Relaxed structures: MgBi2O6

In MgBi2O6, one Bi atom in 8 was replaced by Na, Sc or Cr. All runs used one cell of 36 atoms, in which the atoms and the lattice relaxed.

Na substituting for Bi in MgBi2O6 (P42/mnm), 1 in 8, spin-polarized, relaxed in r2SCAN:
36
Lattice="-4.8678 4.8678 0 -4.8457 -4.8457 0 0.0111 -4.8567 9.8605" pbc="T T T"
Mg -4.857 0.011 0.037
O -5.834 -3.857 1.496
O -8.725 -0.966 1.496
Bi -7.28 -2.412 1.622
Bi -2.423 -2.423 1.626
O -3.927 -0.918 1.623
O -5.786 0.941 1.623
Na -4.846 -4.846 3.244
O -3.261 -3.261 3.302
O -1.584 -1.584 3.302
O -6.35 -1.482 3.31
Bi -4.857 0.011 3.272
O -3.363 1.504 3.31
Mg -7.28 -2.412 4.929
O -3.906 -0.94 4.94
O -5.807 0.962 4.94
Mg -2.423 -2.423 4.952
O -3.855 -5.837 5.082
O -5.837 -3.855 5.082
O -6.323 -6.323 6.549
O -3.368 -3.368 6.549
O -8.207 -3.34 6.571
O -6.352 -1.484 6.571
Bi -4.857 0.011 6.558
Bi -4.846 -4.846 6.695
O -0.929 -3.917 8.185
Bi -7.28 -2.412 8.217
Bi -2.423 -2.423 8.223
O -3.917 -0.929 8.185
O -3.902 -5.79 8.279
O -5.79 -3.902 8.279
O -6.306 -6.306 9.81
O -8.233 -3.365 9.848
O -3.385 -3.385 9.81
O -6.326 -1.459 9.848
Mg -4.857 0.011 9.843

Na substituting for Bi in MgBi2O6 (P42/mnm), 1 in 8, spin-polarized, relaxed in PBEsol:
36
Lattice="-4.8386 4.8386 0 -4.8725 -4.8725 0 -0.0169 -4.8555 9.9236" pbc="T T T"
Mg -4.856 -0.017 0.002
O -5.848 -3.897 1.511
O -8.735 -1.01 1.511
Bi -7.292 -2.453 1.636
Bi -2.436 -2.436 1.593
O -3.933 -0.94 1.626
O -5.778 0.906 1.626
Na -4.872 -4.872 3.308
O -3.252 -3.252 3.331
O -1.621 -1.621 3.331
O -6.353 -1.515 3.323
Bi -4.856 -0.017 3.3
O -3.358 1.481 3.323
Mg -7.292 -2.453 4.96
Mg -2.436 -2.436 5.033
O -3.904 -0.969 4.966
O -5.807 0.935 4.966
O -3.887 -5.858 5.126
O -5.858 -3.887 5.126
O -6.375 -6.375 6.626
Bi -4.872 -4.872 6.645
O -8.23 -3.391 6.603
O -3.369 -3.369 6.626
O -6.353 -1.515 6.603
Bi -4.856 -0.017 6.607
O -3.94 -5.805 8.314
O -5.805 -3.94 8.314
O -0.939 -3.933 8.262
Bi -7.292 -2.453 8.251
Bi -2.436 -2.436 8.274
O -3.933 -0.939 8.262
O -6.34 -6.34 9.885
O -8.253 -3.414 9.902
O -3.405 -3.405 9.885
O -6.331 -1.492 9.902
Mg -4.856 -0.017 9.915

Na substituting for Bi in MgBi2O6 (P42/mnm), 1 in 8, spin-polarized, relaxed in r2SCAN+rVV10:
36
Lattice="-4.8473 4.8473 0 -4.824 -4.824 0 0.0117 -4.8356 9.8448" pbc="T T T"
Mg -4.836 0.012 0.036
O -5.805 -3.843 1.498
O -8.69 -0.958 1.498
Bi -7.248 -2.4 1.62
Bi -2.412 -2.412 1.626
O -3.911 -0.913 1.619
O -5.761 0.937 1.619
Na -4.824 -4.824 3.239
O -3.251 -3.251 3.299
O -1.573 -1.573 3.299
O -6.323 -1.475 3.309
Bi -4.836 0.012 3.269
O -3.349 1.499 3.309
Mg -7.248 -2.4 4.92
Mg -2.412 -2.412 4.943
O -3.886 -0.938 4.932
O -5.786 0.962 4.932
O -3.836 -5.811 5.065
O -5.811 -3.836 5.065
O -6.296 -6.296 6.536
O -3.352 -3.352 6.536
Bi -4.836 0.012 6.546
O -8.17 -3.323 6.558
O -6.325 -1.478 6.558
Bi -4.824 -4.824 6.678
O -0.924 -3.9 8.176
Bi -7.248 -2.4 8.207
Bi -2.412 -2.412 8.211
O -3.9 -0.924 8.176
O -3.885 -5.763 8.265
O -5.763 -3.885 8.265
O -6.275 -6.275 9.796
O -8.199 -3.352 9.833
O -3.373 -3.373 9.796
O -6.296 -1.449 9.833
Mg -4.836 0.012 9.83

Sc substituting for Bi in MgBi2O6 (P42/mnm), 1 in 8, spin-polarized, relaxed in r2SCAN:
36
Lattice="-4.8444 4.8444 0 -4.8458 -4.8458 0 -0.0007 -4.8451 9.7384" pbc="T T T"
Mg -4.846 -4.846 0.024
O -3.375 -3.375 0.023
O -1.471 -1.471 0.023
Mg -4.845 -0.001 0.002
O -5.798 -3.894 1.602
Bi -7.268 -2.424 1.621
O -8.738 -0.954 1.602
O -3.915 -0.931 1.615
O -5.775 0.929 1.615
Bi -2.423 -2.423 1.676
Sc -4.846 -4.846 3.177
Bi -4.845 -0.001 3.24
O -3.376 -3.376 3.256
O -6.333 -1.489 3.269
O -1.47 -1.47 3.256
O -3.357 1.488 3.269
Mg -2.423 -2.423 4.835
O -3.897 -5.795 4.875
O -5.795 -3.897 4.875
Mg -7.268 -2.424 4.879
O -3.892 -0.954 4.87
O -5.798 0.952 4.87
O -6.335 -6.335 6.461
Bi -4.846 -4.846 6.495
O -8.201 -3.357 6.492
O -3.357 -3.357 6.461
O -6.335 -1.49 6.492
Bi -4.845 -0.001 6.497
O -3.912 -5.779 8.13
O -5.779 -3.912 8.13
O -0.934 -3.912 8.123
Bi -7.268 -2.424 8.133
Bi -2.423 -2.423 8.105
O -3.912 -0.934 8.123
O -6.312 -6.312 9.718
O -3.38 -3.38 9.718

Sc substituting for Bi in MgBi2O6 (P42/mnm), 1 in 8, spin-polarized, relaxed in PBEsol (doubtful):
36
Lattice="-4.8413 4.8413 0 -4.8604 -4.8604 0 -0.0096 -4.8508 9.763" pbc="T T T"
O -3.386 -3.386 0.025
O -1.474 -1.474 0.025
Mg -4.86 -4.86 0.05
O -5.811 -3.91 1.628
Bi -7.281 -2.44 1.624
O -8.751 -0.969 1.628
O -3.927 -0.934 1.607
O -5.775 0.915 1.607
Bi -2.43 -2.43 1.683
Sc -4.86 -4.86 3.21
O -3.387 -3.387 3.262
O -6.343 -1.501 3.282
O -1.474 -1.474 3.262
Bi -4.851 -0.01 3.25
O -3.359 1.482 3.282
Mg -2.43 -2.43 4.846
O -3.909 -5.812 4.869
O -5.812 -3.909 4.869
Mg -7.281 -2.44 4.893
O -3.895 -0.965 4.884
O -5.806 0.946 4.884
O -6.361 -6.361 6.475
Bi -4.86 -4.86 6.465
O -8.218 -3.377 6.508
O -3.359 -3.359 6.475
O -6.344 -1.503 6.508
Bi -4.851 -0.01 6.52
O -3.932 -5.788 8.141
O -5.788 -3.932 8.141
Bi -2.43 -2.43 8.122
O -0.936 -3.924 8.164
Bi -7.281 -2.44 8.154
O -3.924 -0.936 8.164
O -6.328 -6.328 9.739
Mg -4.86 -4.86 9.748
O -3.393 -3.393 9.739

Sc substituting for Bi in MgBi2O6 (P42/mnm), 1 in 8, spin-polarized, relaxed in r2SCAN+rVV10 (doubtful):
36
Lattice="-4.8273 4.8273 0 -4.8258 -4.8258 0 0.0007 -4.8265 9.722" pbc="T T T"
Mg -4.826 -4.826 0.024
O -3.362 -3.362 0.028
O -1.463 -1.463 0.028
Mg -4.827 0.001 0.003
O -5.778 -3.873 1.59
Bi -7.239 -2.412 1.615
O -8.701 -0.951 1.59
O -3.901 -0.925 1.611
O -5.752 0.927 1.611
Bi -2.413 -2.413 1.685
Sc -4.826 -4.826 3.154
Bi -4.827 0.001 3.238
O -3.366 -3.366 3.262
O -6.31 -1.482 3.269
O -1.46 -1.46 3.262
O -3.343 1.484 3.269
Mg -2.413 -2.413 4.823
O -3.878 -5.774 4.859
O -5.774 -3.878 4.859
Mg -7.239 -2.412 4.871
O -3.874 -0.951 4.864
O -5.779 0.953 4.864
O -6.308 -6.308 6.444
O -3.343 -3.343 6.444
Bi -4.826 -4.826 6.485
O -8.167 -3.34 6.481
O -6.312 -1.484 6.481
Bi -4.827 0.001 6.485
O -3.896 -5.756 8.118
O -5.756 -3.896 8.118
O -0.929 -3.897 8.112
Bi -7.239 -2.412 8.127
Bi -2.413 -2.413 8.092
O -3.897 -0.929 8.112
O -6.282 -6.282 9.698
O -3.37 -3.37 9.698

Cr substituting for Bi in MgBi2O6 (P42/mnm), 1 in 8, spin-polarized, relaxed in r2SCAN:
36
Lattice="-4.7996 4.7996 0 -4.847 -4.847 -0.0283 0.0047 -4.7949 9.5998" pbc="T T T"
O -6.287 -1.483 0.013
O -3.338 1.467 0.031
O -1.521 -1.516 0.058
Mg -0.045 -0.04 0.119
Bi -2.557 -2.552 1.593
Bi -7.239 -2.435 1.643
O -3.852 -0.901 1.567
O -5.706 0.953 1.567
O -5.704 -3.957 1.773
O -8.762 -0.9 1.773
Cr -5.025 -5.02 3.167
O -3.351 -3.346 3.237
O -6.28 -1.475 3.217
O -1.359 -1.354 3.209
Bi -4.814 -0.01 3.184
O -3.34 1.465 3.25
O -3.95 -5.706 4.523
O -5.711 -3.945 4.523
Mg -7.224 -2.42 4.742
Mg -2.439 -2.434 4.79
O -3.833 -0.935 4.798
O -5.739 0.972 4.798
O -6.315 -6.31 6.334
Bi -4.816 -4.811 6.265
O -8.151 -3.346 6.334
O -6.288 -1.483 6.33
O -3.334 -3.329 6.376
Bi -4.793 0.012 6.415
O -3.903 -5.74 7.938
O -5.746 -3.898 7.938
Bi -7.217 -2.413 7.964
Bi -2.389 -2.384 8.005
O -0.952 -3.906 8.051
O -3.911 -0.947 8.051
O -8.227 -3.422 9.528
Mg -4.803 -4.798 9.554

Cr substituting for Bi in MgBi2O6 (P42/mnm), 1 in 8, spin-polarized, relaxed in PBEsol:
36
Lattice="-4.8113 4.8113 0 -4.8575 -4.8575 -0.0282 0.0052 -4.8061 9.6353" pbc="T T T"
O -6.3 -1.483 0.02
O -3.348 1.469 0.032
O -1.518 -1.512 0.06
Mg -0.043 -0.038 0.121
Bi -2.554 -2.548 1.608
O -3.856 -0.892 1.571
O -5.708 0.96 1.571
Bi -7.259 -2.443 1.65
O -5.711 -3.98 1.796
O -8.796 -0.894 1.796
Cr -5.038 -5.033 3.18
O -6.299 -1.482 3.235
O -1.371 -1.366 3.222
Bi -4.826 -0.01 3.199
O -3.361 -3.356 3.251
O -3.345 1.471 3.273
O -3.969 -5.715 4.482
O -5.72 -3.964 4.482
Mg -7.24 -2.424 4.761
Mg -2.442 -2.436 4.8
O -3.842 -0.941 4.817
O -5.758 0.974 4.817
O -6.332 -6.327 6.347
Bi -4.825 -4.82 6.292
O -6.307 -1.491 6.349
O -8.164 -3.348 6.351
O -3.335 -3.329 6.393
Bi -4.804 0.012 6.44
O -3.915 -5.754 7.98
O -5.759 -3.91 7.98
Bi -7.235 -2.418 8.001
Bi -2.391 -2.386 8.036
O -0.948 -3.918 8.089
O -3.923 -0.943 8.089
Mg -4.814 -4.809 9.593
O -8.246 -3.43 9.577

Cr substituting for Bi in MgBi2O6 (P42/mnm), 1 in 8, spin-polarized, relaxed in r2SCAN+rVV10:
36
Lattice="-4.7793 4.7793 0 -4.8213 -4.8213 -0.0274 0.0064 -4.7729 9.5905" pbc="T T T"
O -6.252 -1.468 0.013
O -3.326 1.458 0.031
O -1.511 -1.506 0.063
Mg -0.047 -0.042 0.118
Bi -2.549 -2.544 1.596
Bi -7.203 -2.418 1.639
O -3.832 -0.894 1.565
O -5.678 0.953 1.565
O -5.674 -3.931 1.767
O -8.716 -0.889 1.767
Cr -4.993 -4.988 3.165
O -3.349 -3.344 3.238
O -6.249 -1.465 3.217
O -1.356 -1.351 3.203
Bi -4.791 -0.006 3.184
O -3.323 1.461 3.249
O -3.925 -5.681 4.52
O -5.686 -3.92 4.52
Mg -7.189 -2.404 4.74
Mg -2.426 -2.421 4.782
O -3.809 -0.93 4.793
O -5.714 0.975 4.793
O -6.282 -6.277 6.325
Bi -4.791 -4.786 6.257
O -8.109 -3.324 6.328
O -6.257 -1.473 6.321
O -3.316 -3.311 6.367
Bi -4.769 0.015 6.407
O -3.882 -5.71 7.933
O -5.715 -3.877 7.933
O -0.948 -3.891 8.045
Bi -7.179 -2.395 7.962
Bi -2.376 -2.371 7.998
O -3.896 -0.943 8.045
Mg -4.778 -4.773 9.545
O -8.191 -3.406 9.518
